Relaxed structures: Au

In pure Au, a fraction x of the Au atoms was replaced by Na. Every composition used one cell of 4 atoms, and the atoms and the lattice relaxed.

Au (Im-3m), relaxed in SCAN (VASP):
{"group": "Im-3m", "cell": {"a": 3.248}, "sites": [["Au", "2a", 0, 0, 0]]}

NaAu3 (Fm-3m), unstable to distortion according to a learned potential, relaxed in PBEsol (GPAW):
{"group": "Fm-3m", "cell": {"a": 6.593}, "sites": [["Au", "4b", 0, 0, 0.5], ["Au", "8c", 0.25, 0.25, 0.25], ["Na", "4a", 0, 0, 0]]}

NaAu3 (Fm-3m), unstable to distortion according to a learned potential, relaxed in PBE (VASP):
{"group": "Fm-3m", "cell": {"a": 6.704}, "sites": [["Au", "4b", 0, 0, 0.5], ["Au", "8c", 0.25, 0.25, 0.25], ["Na", "4a", 0, 0, 0]]}

NaAu (Pm-3m), relaxed in r2SCAN (VASP):
{"group": "Pm-3m", "cell": {"a": 3.46}, "sites": [["Au", "1b", 0.5, 0.5, 0.5], ["Na", "1a", 0, 0, 0]]}

NaAu (Pm-3m), relaxed in PBEsol (GPAW):
{"group": "Pm-3m", "cell": {"a": 3.429}, "sites": [["Au", "1b", 0.5, 0.5, 0.5], ["Na", "1a", 0, 0, 0]]}

NaAu (Pm-3m), relaxed in PBE (VASP):
{"group": "Pm-3m", "cell": {"a": 3.518}, "sites": [["Au", "1b", 0.5, 0.5, 0.5], ["Na", "1a", 0, 0, 0]]}

NaAu (Pm-3m), relaxed in SCAN (VASP):
{"group": "Pm-3m", "cell": {"a": 3.432}, "sites": [["Au", "1b", 0.5, 0.5, 0.5], ["Na", "1a", 0, 0, 0]]}

Na3Au (Fm-3m), unstable to distortion according to a learned potential, relaxed in PBE (VASP):
{"group": "Fm-3m", "cell": {"a": 7.347}, "sites": [["Au", "4a", 0, 0, 0], ["Na", "4b", 0, 0, 0.5], ["Na", "8c", 0.25, 0.25, 0.25]]}

Na (Im-3m), relaxed in r2SCAN (VASP):
{"group": "Im-3m", "cell": {"a": 4.209}, "sites": [["Na", "2a", 0, 0, 0]]}

Na (Im-3m), relaxed in SCAN (VASP):
{"group": "Im-3m", "cell": {"a": 4.218}, "sites": [["Na", "2a", 0, 0, 0]]}
